Relaxed structures: CdSn2ZnO4

In CdSn2ZnO4, every Cd atom was replaced by Mg, Cu or Hg. Each began in the structure of CdSn2ZnO4, and the atoms and the lattice relaxed within its symmetry.

CuSn2ZnO4 (P4/nmm), held on the lattice of CdSn2ZnO4, spin-polarized, relaxed in PBE+D3(BJ):
{"group": "P4/nmm", "origin": 2, "cell": {"a": 3.948, "c": 15.931}, "sites": [["Cu", "2c", 0.25, 0.25, 0.4175], ["O", "4f", 0.25, 0.75, 0.1013], ["O", "4f", 0.25, 0.75, 0.3968], ["Sn", "2c", 0.25, 0.25, 0.1714], ["Sn", "2c", 0.25, 0.25, 0.6721], ["Zn", "2c", 0.25, 0.25, 0.9292]]}
